Relaxed structures: HfZrCl8

Biaxial strain was applied to HfZrCl8 in the (001) plane. Positive strain is tensile. Indices refer to the conventional cell of the ordered crystal (P2). The atoms and the rest of the lattice relaxed, so that the only stress is the imposed one.

HfZrCl8 (P2), relaxed in r2SCAN+D3(BJ) (VASP):
{"group": "P2", "cell": {"a": 6.195, "b": 7.331, "c": 6.3, "beta": 109.0}, "sites": [["Cl", "2e", 0.2322, 0.8655, 0.7532], ["Cl", "2e", 0.2449, 0.3923, 0.7295], ["Cl", "2e", 0.2505, 0.6106, 0.2715], ["Cl", "2e", 0.267, 0.1327, 0.2409], ["Hf", "1b", 0, 0.6643, 0.5], ["Zr", "1d", 0.5, 0.3335, 0.5]]}

HfZrCl8 (P2), -0.75% biaxial strain in the (001) plane, relaxed in r2SCAN+D3(BJ) (VASP):
{"group": "P2", "cell": {"a": 6.148, "b": 7.279, "c": 6.31, "beta": 108.76}, "sites": [["Cl", "2e", 0.2336, 0.8677, 0.7529], ["Cl", "2e", 0.2437, 0.3917, 0.7297], ["Cl", "2e", 0.2519, 0.6113, 0.2713], ["Cl", "2e", 0.2654, 0.1306, 0.241], ["Hf", "1b", 0, 0.6658, 0.5], ["Zr", "1d", 0.5, 0.3318, 0.5]]}

HfZrCl8 (P2), -0.75% biaxial strain in the (001) plane, relaxed in PBE+D3(BJ) (VASP):
{"group": "P2", "cell": {"a": 6.146, "b": 7.339, "c": 6.328, "beta": 108.4}, "sites": [["Cl", "2e", 0.2329, 0.8664, 0.7527], ["Cl", "2e", 0.2427, 0.3922, 0.7294], ["Cl", "2e", 0.2537, 0.6103, 0.2714], ["Cl", "2e", 0.2667, 0.1324, 0.2418], ["Hf", "1b", 0, 0.6654, 0.5], ["Zr", "1d", 0.5, 0.3321, 0.5]]}

HfZrCl8 (P2), +0.75% biaxial strain in the (001) plane, relaxed in r2SCAN+D3(BJ) (VASP):
{"group": "P2", "cell": {"a": 6.241, "b": 7.389, "c": 6.291, "beta": 109.25}, "sites": [["Cl", "2e", 0.2309, 0.8629, 0.7537], ["Cl", "2e", 0.2462, 0.393, 0.7292], ["Cl", "2e", 0.2491, 0.61, 0.2716], ["Cl", "2e", 0.2685, 0.1351, 0.2406], ["Hf", "1b", 0, 0.6626, 0.5], ["Zr", "1d", 0.5, 0.3353, 0.5]]}

HfZrCl8 (P2), +0.75% biaxial strain in the (001) plane, relaxed in PBE+D3(BJ) (VASP):
{"group": "P2", "cell": {"a": 6.239, "b": 7.45, "c": 6.31, "beta": 108.91}, "sites": [["Cl", "2e", 0.2302, 0.8616, 0.7536], ["Cl", "2e", 0.2452, 0.3934, 0.7288], ["Cl", "2e", 0.2507, 0.609, 0.2718], ["Cl", "2e", 0.2699, 0.1371, 0.2413], ["Hf", "1b", 0, 0.6623, 0.5], ["Zr", "1d", 0.5, 0.3357, 0.5]]}

HfZrCl8 (P2), +1.5% biaxial strain in the (001) plane, relaxed in r2SCAN+D3(BJ) (VASP):
{"group": "P2", "cell": {"a": 6.284, "b": 7.444, "c": 6.287, "beta": 109.51}, "sites": [["Cl", "2e", 0.2401, 0.8624, 0.2701], ["Cl", "2e", 0.2458, 0.1396, 0.7704], ["Cl", "2e", 0.2711, 0.6064, 0.7526], ["Cl", "2e", 0.2718, 0.3907, 0.2476], ["Hf", "1c", 0.5, 0.339, 0], ["Zr", "1d", 0.5, 0.6628, 0.5]]}

HfZrCl8 (P2), +1.5% biaxial strain in the (001) plane, other dimensions held, relaxed in r2SCAN+D3(BJ) (VASP):
{"group": "P2", "cell": {"a": 6.287, "b": 7.444, "c": 6.308, "beta": 109.22}, "sites": [["Cl", "2e", 0.2281, 0.8603, 0.7532], ["Cl", "2e", 0.2463, 0.3936, 0.7278], ["Cl", "2e", 0.2487, 0.6092, 0.2729], ["Cl", "2e", 0.2716, 0.1378, 0.241], ["Hf", "1b", 0, 0.661, 0.5], ["Zr", "1d", 0.5, 0.3371, 0.5]]}
